In2AlB3N6 (R3)

This crystal was built from Ga2AlB3N6 (R3; itself made from BN by substitution) by replacing Ga by In.

The geometry is from rev-vdW-DF2 (VASP, 520 eV cutoff) under symmetry constraints.

Computing times, on virtual CPUs of a shared Intel Xeon server
Method | k-points | One run
rev-vdW-DF2 (VASP) | 7×7×7 | 2.5 min on 2 CPUs
r2SCAN+rVV10 (VASP) | 7×7×7 | 6.4 min on 2 CPUs
One run is the wall time to compute the 12-atom cell from scratch, at fixed geometry with those k-points, plus any analysis of its bands, orbitals and charges, which differs between methods.

A machine-learned potential finds that this structure, once disturbed, distorts and gains at least 271 meV per atom. The density of states is a broadened average over interpolated bands, and can be 20% or more from the value at the Fermi level itself.

data_In2AlB3N6
_symmetry_space_group_name_H-M 'R3'
_symmetry_Int_Tables_number 146
_cell_length_a 4.996
_cell_length_b 4.996
_cell_length_c 19.582
_cell_angle_alpha 90
_cell_angle_beta 90
_cell_angle_gamma 120
loop_
_atom_site_label
_atom_site_fract_x
_atom_site_fract_y
_atom_site_fract_z
B1 0 0 0.2446
B2 0 0 0.4267
B3 0 0 0.914
N1 0.078 0.3674 0.1013
N2 0.3336 0.2861 0.2449
Al1 0 0 0.553
In1 0 0 0.041
In2 0 0 0.7821

Method | Formation energy (eV/atom) | Volume per atom (Å³) | Density of states within 0.4 eV of E_F (states/eV per atom)
rev-vdW-DF2 | −0.327 | 11.76 | 0.16

It has no band gap in rev-vdW-DF2, and the states at the Fermi level are mainly N p.